Computed properties of NbSi3C4 (P-4m2)

This crystal was derived from TiSi3C4 (P-4m2; itself made from SiC by substitution) by replacing Ti by Nb.

How was it computed?
Structure relaxed by PBEsol in the program VASP. Relaxed separately: the machine-learned potential MACE-MPA-0.

Computing times, on virtual CPUs of a shared server
Method | k-points | One run
PBEsol (VASP) | 12×12×4 | 3.1 min on 1 CPU
MACE-MPA-0 | n/a | under 1 s on 1 CPU
One run is the wall time to compute the 8-atom cell from scratch, at fixed geometry with those k-points, plus any analysis of its bands, orbitals and charges, which differs between methods.

The density of states is a broadened average over interpolated bands, and can be 20% or more from the value at the Fermi level itself. The formation energy's elemental references include diamond-cubic C.

Where are the atoms?
The crystal is tetragonal (P-4m2). Its primitive cell in extended XYZ format, in Å:
8
Lattice="0 0 3.1336 0 3.1336 0 -9.1789 0 0" pbc="T T T"
C -1.352 1.567 0
C -7.827 0 1.567
C -5.665 1.567 0
C -3.514 0 1.567
Si -6.757 1.567 1.567
Si -4.589 0 0
Si -2.422 1.567 1.567
Nb 0 0 0

What does the calculation predict?
Property | PBEsol | MACE-MPA-0
Formation energy (eV/atom) | 0.010 | −0.074
Volume per atom (Å³) | 11.27 | 11.39
Bulk modulus (GPa) | 210 | 179
Density of states at E_F (states/eV per atom) | 0.34 | n/a
Shear modulus (GPa) | 94 | 72
Debye temperature from elasticity (K) | 707 | 622

It has no band gap in PBEsol, and the states at the Fermi level are mainly Nb d. The tight-binding model GFN1-xTB disagrees on the density of states at E_F, giving 0.57 states/eV per atom.

What is known of its stability?
At 0 K, MACE-MPA-0 finds no imaginary vibration in a supercell of 32 atoms.